Relaxed structures: YIr2

Biaxial strain was applied to YIr2 in the (001) plane. Positive strain is tensile. The atoms and the rest of the lattice relaxed, so that the only stress is the imposed one.

YIr2 (Fd-3m), +0.5% biaxial strain in the (001) plane, relaxed in PBEsol (Quantum ESPRESSO):
{"group": "I4_1/amd", "origin": 2, "cell": {"a": 5.325, "c": 7.454}, "sites": [["Ir", "8c", 0, 0, 0], ["Y", "4b", 0, 0.25, 0.375]]}

YIr2 (Fd-3m), +1% biaxial strain in the (001) plane, relaxed in PBEsol (Quantum ESPRESSO):
{"group": "I4_1/amd", "origin": 2, "cell": {"a": 5.351, "c": 7.415}, "sites": [["Ir", "8c", 0, 0, 0], ["Y", "4b", 0, 0.25, 0.375]]}

YIr2 (Fd-3m), +1% biaxial strain in the (001) plane, other dimensions held, relaxed in PBEsol (Quantum ESPRESSO):
{"group": "I4_1/amd", "origin": 2, "cell": {"a": 5.351, "c": 7.493}, "sites": [["Ir", "8c", 0, 0, 0], ["Y", "4b", 0, 0.25, 0.375]]}
